Relaxed structures: ZrC

One point defect at a time was put into ZrC: C vacancy; Zr vacancy. The perfect cell has 32 atoms. Its lattice was held, and the atoms relaxed.

A neutral C vacancy in ZrC (Fm-3m), 32-atom cell, relaxed in PBE (Quantum ESPRESSO):
{"group": "Im-3m", "cell": {"a": 9.415}, "sites": [["C", "6b", 0, 0, 0.5], ["C", "24h", 0, 0.2489, 0.2489], ["Zr", "8c", 0.25, 0.25, 0.25], ["Zr", "12d", 0, 0.25, 0.5], ["Zr", "12e", 0, 0, 0.2587]]}

A neutral Zr vacancy in ZrC (Fm-3m), 32-atom cell, relaxed in PBE (Quantum ESPRESSO):
{"group": "Im-3m", "cell": {"a": 9.415}, "sites": [["C", "8c", 0.25, 0.25, 0.25], ["C", "12d", 0, 0.25, 0.5], ["C", "12e", 0, 0, 0.2612], ["Zr", "6b", 0, 0, 0.5], ["Zr", "24h", 0, 0.2483, 0.2483]]}
